Relaxed structures: K3ZnH5

In K3ZnH5, a fraction x of the Zn atoms was replaced by Cd. Every composition used one cell of 18 atoms with 2 of these sites, and the atoms and the lattice relaxed.

K3ZnH5 (I4/mcm), relaxed in PBEsol (VASP):
{"group": "I4/mcm", "cell": {"a": 7.395, "c": 11.037}, "sites": [["H", "4c", 0, 0, 0], ["H", "16l", 0.1264, 0.3736, 0.3387], ["K", "4a", 0, 0, 0.25], ["K", "8h", 0.1785, 0.3215, 0], ["Zn", "4b", 0, 0.5, 0.25]]}

K3ZnH5 (I4/mcm), relaxed in r2SCAN+D3(BJ) (VASP):
{"group": "I4/mcm", "cell": {"a": 7.362, "c": 11.042}, "sites": [["H", "4c", 0, 0, 0], ["H", "16l", 0.1266, 0.3734, 0.3383], ["K", "4a", 0, 0, 0.25], ["K", "8h", 0.1786, 0.3214, 0], ["Zn", "4b", 0, 0.5, 0.25]]}

K3ZnH5 (I4/mcm), relaxed in PBEsol+D3 (SIESTA):
{"group": "I4/mcm", "cell": {"a": 7.299, "c": 10.932}, "sites": [["H", "4c", 0, 0, 0], ["H", "16l", 0.1286, 0.3714, 0.3386], ["K", "4a", 0, 0, 0.25], ["K", "8h", 0.1797, 0.3203, 0], ["Zn", "4b", 0, 0.5, 0.25]]}

K6ZnCdH10 (I-42m), relaxed in r2SCAN+D3(BJ) (VASP):
{"group": "I-42m", "cell": {"a": 7.433, "c": 11.334}, "sites": [["Cd", "2a", 0, 0, 0], ["H", "4d", 0, 0.5, 0.25], ["H", "8i", 0.1257, 0.1257, 0.4132], ["H", "8i", 0.1367, 0.1367, 0.0968], ["K", "4c", 0, 0.5, 0], ["K", "8i", 0.1777, 0.1777, 0.7467], ["Zn", "2b", 0, 0, 0.5]]}

K6ZnCdH10 (I-42m), relaxed in PBEsol+D3 (SIESTA):
{"group": "I-42m", "cell": {"a": 7.367, "c": 11.194}, "sites": [["Cd", "2a", 0, 0, 0], ["H", "4d", 0, 0.5, 0.25], ["H", "8i", 0.1277, 0.1277, 0.4127], ["H", "8i", 0.138, 0.138, 0.0968], ["K", "4c", 0, 0.5, 0], ["K", "8i", 0.1787, 0.1787, 0.7479], ["Zn", "2b", 0, 0, 0.5]]}

K3CdH5 (I4/mcm), relaxed in PBEsol+D3 (SIESTA):
{"group": "I4/mcm", "cell": {"a": 7.427, "c": 11.438}, "sites": [["Cd", "4b", 0, 0.5, 0.25], ["H", "4c", 0, 0, 0], ["H", "16l", 0.1373, 0.3627, 0.3456], ["K", "4a", 0, 0, 0.25], ["K", "8h", 0.1789, 0.3211, 0]]}
